Pd2PtAl3 (P4/mmm)

This crystal was derived from Pd2NiAl3 (P4/mmm) by replacing Ni by Pt.

r2SCAN: meta-GGA DFT (our DFT code), gave the structure
HSE06: hybrid DFT (our DFT code), relaxed for itself

Computing times, on virtual CPUs of a shared AMD EPYC server
Method | k-points | One run
r2SCAN (our DFT code) | 14×14×5 | 41 s on 1 CPU
r2SCAN+rVV10 (our DFT code) | 14×14×5 | 26 s on 1 CPU
HSE12s (our DFT code) | 11×11×4 | 38 s on 4 CPUs
HSE06 (our DFT code) | 11×11×4 | 33 s on 4 CPUs
One run is the wall time to compute the 6-atom cell from scratch, at fixed geometry with those k-points, plus any analysis of its bands, orbitals and charges, which differs between methods.

The plasma energy is the unscreened one, from the bands' slopes on the Fermi surface, which was sampled on a fine grid of its own, and not on the k-mesh. It is not the plasmon's energy, which is shifted by transitions between bands. Among metals that have been measured, Drude fits to optical data mostly come within 10% of such values for simple and noble metals. They are up to about 40% lower for transition metals and their compounds, and lower still for strongly correlated ones. The mean over directions is a root mean square. Spin-orbit coupling can matter with Pt: in tests on metals with 5d elements, it lowered the plasma energy by 5% typically and 17% at most. The product ρλ of resistivity and mean free path follows from the Fermi surface alone, which was sampled on a fine grid of its own, and not on the k-mesh. It assumes one mean free path λ for all electrons, and gives neither ρ nor λ by itself. The smaller it is, the less resistivity a thin film's or wire's surfaces add. As a guide to real films it is rough: among metals that have been measured, fits to resistivity against thickness match it for some, and are larger for most, at times tenfold. The mean over directions is a harmonic one. Spin-orbit coupling can matter with Pt: in tests on W and Pt, it raised ρλ by 10 to 25%. HSE06 tends to make a metal's bands too wide and its moments too large, so a GGA is often nearer to measurement.

The crystal is tetragonal (P4/mmm). Its primitive cell in extended XYZ format, in Å:
6
Lattice="3.0668 0 0 0 3.0668 0 0 0 9.1078" pbc="T T T"
Al 1.533 1.533 4.554
Al 1.533 1.533 1.52
Al 1.533 1.533 7.588
Pt 0 0 0
Pd 0 0 3.031
Pd 0 0 6.076

Formation energy (eV/atom): r2SCAN gives −0.933, HSE06 gives −1.066
Volume per atom (Å³): r2SCAN gives 14.28, HSE06 gives 14.28
Drude plasma energy (mean over directions), in eV: r2SCAN gives 7.54
Resistivity times mean free path, ρλ (mean over directions), in 10⁻¹⁶ Ω m²: r2SCAN gives 9.03

It has no band gap in r2SCAN. It has none in HSE12s or HSE06 either. The force field EAM has no result, as it relaxes the parent to another structure.

At 0 K, PBEsol in our DFT code finds an imaginary vibration in a supercell of 192 atoms, which may only come from too few k-points, though PBEsol in the program VASP finds no imaginary vibration at the zone centre.